Gd2ReC2 (Pnma)

The starting structure is Materials Project mp-864979.

Method
VASP relaxed the atoms and the lattice in PBE+U, with PBE PAW potentials (C, Gd, Re), a 520 eV cutoff, Gaussian smearing of 0.1 eV, U = 6 eV on Gd f and 4×5×3 k-points along the computed cell's own vectors. The spins are collinear and spin–orbit coupling is left out, so no moment has an orbital part. An atom's moment is the part within a sphere round it, so the atoms' moments needn't add up to the cell's. In a test, a search of spin orders like the one below ended with antiparallel spins for three in four known antiferromagnets, and with parallel ones for seven in eight ferromagnets.

Computing times, on virtual CPUs of a shared server
Method | k-points | Work | Runs | Total CPU time
PBE+U (VASP) | 4×5×3 | 1 cell of 20 atoms, relaxed | 4 | 28 h
A total includes any relaxation, mostly from another method's geometry, and further runs for band edges, spin states, other properties or references, whose cells and meshes can differ.

The PBE+U formation energy is against the pure elements, each relaxed by the same method, and has no fitted corrections. In a test on known compounds, such values lay typically 0.05 eV per atom from measured enthalpies, and over 0.18 in one case of ten. It doesn't show whether the crystal is stable against other compounds.

Structure
The crystal is orthorhombic, Pnma (No. 62), with a = 6.639 Å, b = 5.209 Å, c = 10.003 Å. These and the sites are of the conventional cell, and the computed one has 20 atoms.

Element | Site | Position | Spin moment in PBE+U (μB)
C | 4c | 0.0416, 1/4, 0.2409 | −0.02
C | 4c | 0.1813, 1/4, 0.5450 | −0.04
Gd | 4c | 0.0303, 3/4, 0.2153 | 6.93
Gd | 4c | 0.3171, 1/4, 0.0535 | 6.89
Re | 4c | 0.2756, 1/4, 0.3626 | −0.11

Results
Property | Method and value
Net spin moment of the 20-atom cell | PBE+U gives 57.19 μB
Formation energy | PBE+U gives −0.323 eV/atom
Volume | PBE+U gives 17.30 Å³ per atom

In PBE+U the state given has parallel spins, and no gap or one of under 0.1 eV. Its spins started with sizes of 7 μB on Gd. The crystal was first relaxed from a start with parallel spins, and two other patterns of signs were then tried at that geometry. The first state is the one given. The nearest other had antiparallel spins that don't cancel, with a net moment of 43.03 μB for this cell, and lay within 1 meV per atom of Gd of it, above or below. So small a difference leaves the true order open. The relaxation kept the symmetry of the atoms and their starting spins. Any distortions of under 0.02 Å were then averaged out.